Crystal record: In6AlSb7 (Cm)

In6AlSb7 was modelled from Ga6AlSb7 (Cm; itself made from GaSb by substitution) by replacing Ga by In.

How was it computed?
PBE: plane-wave DFT (VASP), gave the structure
PET-OMat-S: machine-learned potential, relaxed for itself

Computing times, on virtual CPUs of a shared server
Method | k-points | One run
PBE (VASP) | 6×6×3 | 5.3 min on 12 CPUs
SCAN (VASP) | 6×6×3 | 11 min on 16 CPUs
PET-OMat-S | n/a | under 1 s on 1 CPU
One run is the wall time to compute the 14-atom cell from scratch, at fixed geometry with those k-points, plus any analysis of its bands, orbitals and charges, which differs between methods.

Where are the atoms?
data_In6AlSb7
_symmetry_space_group_name_H-M 'Cm'
_symmetry_Int_Tables_number 8
_cell_length_a 20.242
_cell_length_b 4.653
_cell_length_c 11.383
_cell_angle_alpha 90
_cell_angle_beta 111.97
_cell_angle_gamma 90
loop_
_atom_site_label
_atom_site_fract_x
_atom_site_fract_y
_atom_site_fract_z
Al1 0.5716 0 0.7144
In1 0.9992 0 0.9935
In2 0.2826 0 0.8562
In3 0.861 0 0.5722
In4 0.1436 0 0.4355
In5 0.4303 0 0.2866
In6 0.7117 0 0.1414
Sb1 0.4274 0 0.0327
Sb2 0.7074 0 0.8861
Sb3 0.0072 0 0.7461
Sb4 0.2887 0 0.6093
Sb5 0.5721 0 0.4765
Sb6 0.8565 0 0.3179
Sb7 0.1407 0 0.1817

Al has 4 Sb at 2.71 to 2.76 Å; In has 4 Sb at 2.86 to 2.88 Å.

What does the calculation predict?
Method | Formation energy (eV/atom) | Volume per atom (Å³) | Bulk modulus (GPa)
PBE | −0.125 | 35.51 | n/a
PET-OMat-S | −0.113 | 35.54 | 41

It has no band gap in PBE.

What is known of its stability?
At 0 K, PET-OMat-S finds no imaginary vibration in a supercell of 28 atoms.